Tetragonal LiAg2PSe4 from first principles

LiAg2PSe4 was derived from LiAg2SbSe4 (I-4) by replacing Sb by P.

We optimised the atoms and lattice with plane-wave r2SCAN in VASP, keeping the symmetry. We then ran G0W0@r2SCAN (VASP) on the result. For comparison we relaxed it with PBEsol (VASP).

Computing times, on virtual CPUs of a shared Intel Xeon server
Method | k-points | One run
r2SCAN (VASP) | 8×8×8 | 3.6 min on 4 CPUs
PBEsol (VASP) | 8×8×8 | 4.5 min on 1 CPU
HSE06 (VASP) | 5×5×5 | 20 min on 16 CPUs
G0W0@r2SCAN (VASP) | 3×3×3 | 11 min on 16 CPUs
evGW0@r2SCAN (VASP) | 3×3×3 | 17 min on 16 CPUs
One run is the wall time to compute the 8-atom cell from scratch, at fixed geometry with those k-points, plus any analysis of its bands, orbitals and charges, which differs between methods.

The G0W0@r2SCAN k-mesh misses a band edge, which was reached by a step of 0.08 eV along the r2SCAN bands. The formation energy's elemental references include orthorhombic P.

data_LiAg2PSe4
_symmetry_space_group_name_H-M 'I-4'
_symmetry_Int_Tables_number 82
_cell_length_a 5.913
_cell_length_b 5.913
_cell_length_c 11.048
_cell_angle_alpha 90
_cell_angle_beta 90
_cell_angle_gamma 90
loop_
_atom_site_label
_atom_site_fract_x
_atom_site_fract_y
_atom_site_fract_z
Li1 0 0 0
Se1 0.2082 0.2759 0.1325
Ag1 0 0 0.5
Ag2 0.5 0 0.25
P1 0 0.5 0.25

Band gap (eV): r2SCAN gives 1.29, G0W0@r2SCAN gives 2.04, PBEsol gives 0.86
Formation energy (eV/atom): r2SCAN gives −0.401, PBEsol gives −0.287
Volume per atom (Å³): r2SCAN gives 24.14, PBEsol gives 23.46
Harmonic-mean electron mass (m_e): r2SCAN gives 0.212, PBEsol gives 0.162
Harmonic-mean hole mass (m_e): r2SCAN gives 0.89, PBEsol gives 0.86

In r2SCAN the gap is indirect; the valence edge is mainly Se p and Ag d; the conduction edge is mainly Se p, Se s and Ag s. The self-consistent evGW0@r2SCAN in the program VASP gives a band gap of 2.16 eV.

At 0 K, the machine-learned potential PET-MAD-S 1.6 finds no imaginary vibration in a supercell of 64 atoms.